Monoclinic Mg2CdHg3Te6 from first principles

Mg2CdHg3Te6 was built from MgHg2Te3 (I-4m2; itself made from HgTe by substitution) by replacing 25% of the Hg by Cd in an ordered pattern.

How was it computed?
We optimised the atoms and lattice with plane-wave r2SCAN in VASP, keeping the symmetry. We then ran the hybrid HSE06@PBE (GPAW) on the result. For comparison we relaxed it with PBEsol (VASP).

Computing times, on virtual CPUs of a shared server
Method | k-points | One run
r2SCAN (VASP) | 4×4×4 | not given
PBEsol (VASP) | 4×4×4 | not given
LAK (VASP) | 4×4×4 | not given
HSE06@PBE (GPAW) | 3×3×3 | 6.3 min on 8 CPUs
One run is the wall time to compute the 12-atom cell from scratch, at fixed geometry with those k-points, plus any analysis of its bands, orbitals and charges, which differs between methods.

Spin-orbit coupling is left out of the properties listed below, though the crystal holds Hg and Te.

Where are the atoms?
data_Mg2CdHg3Te6
_symmetry_space_group_name_H-M 'C2'
_symmetry_Int_Tables_number 5
_cell_length_a 6.552
_cell_length_b 19.495
_cell_length_c 6.552
_cell_angle_alpha 90
_cell_angle_beta 90.01
_cell_angle_gamma 90
loop_
_atom_site_label
_atom_site_fract_x
_atom_site_fract_y
_atom_site_fract_z
Mg1 0 0 0
Mg2 0 0.5 0.5
Te1 0.2504 0.2501 0.2504
Te2 0.25 0.0803 0.7499
Te3 0.249 0.9196 0.2509
Cd1 0 0.8345 0.5
Hg1 0 0.3344 0
Hg2 0 0.6655 0
Hg3 0 0.1656 0.5

What does the calculation predict?
Band gap (eV): r2SCAN gives 0.74, HSE06@PBE gives 1.05, PBEsol gives 0.35
Formation energy (eV/atom): r2SCAN gives −0.535, PBEsol gives −0.400
Volume per atom (Å³): r2SCAN gives 34.87, PBEsol gives 34.12
Harmonic-mean electron mass (m_e): r2SCAN gives 0.074, PBEsol gives 0.038

In r2SCAN the gap is direct in this ordered cell; the valence edge is mainly Te p; the conduction edge is mainly Hg s and Te s.

What is known of its stability?
At 0 K, the machine-learned potential PET-MAD-S 1.6+D3(BJ) finds no imaginary vibration in a supercell of 48 atoms.